Relaxed structures: TaW4C5

Biaxial strain was applied to TaW4C5 in the (0001) plane. Positive strain is tensile. The atoms and the rest of the lattice relaxed, so that the only stress is the imposed one.

TaW4C5 (P-6m2), +1.5% biaxial strain in the (0001) plane, relaxed in PBEsol (VASP):
{"group": "P-6m2", "cell": {"a": 2.966, "c": 14.125}, "sites": [["C", "1f", "2/3", "1/3", 0.5], ["C", "2i", "2/3", "1/3", 0.1053], ["C", "2i", "2/3", "1/3", 0.3019], ["Ta", "1a", 0, 0, 0], ["W", "2g", 0, 0, 0.2014], ["W", "2g", 0, 0, 0.4005]]}

TaW4C5 (P-6m2), +3% biaxial strain in the (0001) plane, relaxed in PBEsol (VASP):
{"group": "P-6m2", "cell": {"a": 3.009, "c": 14.055}, "sites": [["C", "1f", "2/3", "1/3", 0.5], ["C", "2i", "2/3", "1/3", 0.1054], ["C", "2i", "2/3", "1/3", 0.3019], ["Ta", "1a", 0, 0, 0], ["W", "2g", 0, 0, 0.2014], ["W", "2g", 0, 0, 0.4005]]}

TaW4C5 (P-6m2), +4.5% biaxial strain in the (0001) plane, relaxed in PBEsol (VASP):
{"group": "P-6m2", "cell": {"a": 3.053, "c": 13.989}, "sites": [["C", "1f", "2/3", "1/3", 0.5], ["C", "2i", "2/3", "1/3", 0.1054], ["C", "2i", "2/3", "1/3", 0.3019], ["Ta", "1a", 0, 0, 0], ["W", "2g", 0, 0, 0.2014], ["W", "2g", 0, 0, 0.4006]]}

TaW4C5 (P-6m2), +4.5% biaxial strain in the (0001) plane, other dimensions held, relaxed in PBEsol (VASP):
{"group": "P-6m2", "cell": {"a": 3.053, "c": 14.201}, "sites": [["C", "1f", "2/3", "1/3", 0.5], ["C", "2i", "2/3", "1/3", 0.1057], ["C", "2i", "2/3", "1/3", 0.302], ["Ta", "1a", 0, 0, 0], ["W", "2g", 0, 0, 0.2015], ["W", "2g", 0, 0, 0.4006]]}
